Relaxed structures: Sn

Shear strain was applied to pure Sn between [110] and [001]. The strain is the decrease of the right angle between them, in hundredths of a radian. Only the atoms relaxed in the strained cells.

Sn (Fd-3m), relaxed in TPSS (VASP):
{"group": "Fd-3m", "origin": 2, "cell": {"a": 6.605}, "sites": [["Sn", "8a", 0.125, 0.125, 0.125]]}

Sn (Fd-3m), relaxed in MS1 (VASP):
{"group": "Fd-3m", "origin": 2, "cell": {"a": 6.555}, "sites": [["Sn", "8b", 0.125, 0.125, 0.625]]}

Sn (Fd-3m), +2.25% shear strain between [110] and [001], relaxed in r2SCAN (our DFT code):
{"group": "C2/m", "cell": {"a": 7.957, "b": 4.643, "c": 4.643, "beta": 124.4}, "sites": [["Sn", "4i", 0.1251, 0, 0.3725]]}

Sn (Fd-3m), +2.25% shear strain between [110] and [001], relaxed in PBEsol (VASP):
{"group": "C2/m", "cell": {"a": 7.924, "b": 4.624, "c": 4.624, "beta": 124.4}, "sites": [["Sn", "4i", 0.125, 0.5, 0.8721]]}

Sn (Fd-3m), +2.25% shear strain between [110] and [001], relaxed in TPSS (VASP):
{"group": "C2/m", "cell": {"a": 8.003, "b": 4.67, "c": 4.67, "beta": 124.4}, "sites": [["Sn", "4i", 0.125, 0.5, 0.8722]]}

Sn (Fd-3m), +2.25% shear strain between [110] and [001], relaxed in MS1 (VASP):
{"group": "C2/m", "cell": {"a": 7.943, "b": 4.635, "c": 4.635, "beta": 124.4}, "sites": [["Sn", "4i", 0.1248, 0.5, 0.872]]}

Sn (Fd-3m), +2.25% shear strain between [110] and [001], relaxed in optB88-vdW (CP2K):
{"group": "C2/m", "cell": {"a": 8.111, "b": 4.733, "c": 4.733, "beta": 124.4}, "sites": [["Sn", "4i", 0.1251, 0.5, 0.8725]]}

Sn (Fd-3m), +4.5% shear strain between [110] and [001], relaxed in r2SCAN (our DFT code):
{"group": "C2/m", "cell": {"a": 7.872, "b": 4.643, "c": 4.644, "beta": 123.54}, "sites": [["Sn", "4i", 0.1253, 0, 0.3701]]}

Sn (Fd-3m), +4.5% shear strain between [110] and [001], relaxed in PBEsol (VASP):
{"group": "C2/m", "cell": {"a": 7.84, "b": 4.624, "c": 4.625, "beta": 123.54}, "sites": [["Sn", "4i", 0.1252, 0.5, 0.8695]]}

Sn (Fd-3m), +4.5% shear strain between [110] and [001], relaxed in TPSS (VASP):
{"group": "C2/m", "cell": {"a": 7.918, "b": 4.67, "c": 4.671, "beta": 123.54}, "sites": [["Sn", "4i", 0.1252, 0.5, 0.8697]]}

Sn (Fd-3m), +4.5% shear strain between [110] and [001], relaxed in MS1 (VASP):
{"group": "C2/m", "cell": {"a": 7.858, "b": 4.635, "c": 4.636, "beta": 123.54}, "sites": [["Sn", "4i", 0.1248, 0.5, 0.8689]]}

Sn (Fd-3m), +4.5% shear strain between [110] and [001], relaxed in optB88-vdW (CP2K):
{"group": "C2/m", "cell": {"a": 8.024, "b": 4.733, "c": 4.734, "beta": 123.54}, "sites": [["Sn", "4i", 0.1252, 0.5, 0.8703]]}

Sn (Fd-3m), +6.75% shear strain between [110] and [001], relaxed in r2SCAN (our DFT code):
{"group": "C2/m", "cell": {"a": 7.787, "b": 4.643, "c": 4.646, "beta": 122.67}, "sites": [["Sn", "4i", 0.1255, 0, 0.3677]]}

Sn (Fd-3m), +6.75% shear strain between [110] and [001], relaxed in PBEsol (VASP):
{"group": "C2/m", "cell": {"a": 7.755, "b": 4.624, "c": 4.627, "beta": 122.67}, "sites": [["Sn", "4i", 0.1254, 0.5, 0.8671]]}

Sn (Fd-3m), +6.75% shear strain between [110] and [001], relaxed in TPSS (VASP):
{"group": "C2/m", "cell": {"a": 7.832, "b": 4.67, "c": 4.673, "beta": 122.67}, "sites": [["Sn", "4i", 0.1255, 0.5, 0.8673]]}

Sn (Fd-3m), +6.75% shear strain between [110] and [001], relaxed in MS1 (VASP):
{"group": "C2/m", "cell": {"a": 7.773, "b": 4.635, "c": 4.638, "beta": 122.67}, "sites": [["Sn", "4i", 0.1253, 0.5, 0.8668]]}

Sn (Fd-3m), +6.75% shear strain between [110] and [001], relaxed in optB88-vdW (CP2K):
{"group": "C2/m", "cell": {"a": 7.938, "b": 4.733, "c": 4.736, "beta": 122.67}, "sites": [["Sn", "4i", 0.1254, 0.5, 0.8681]]}
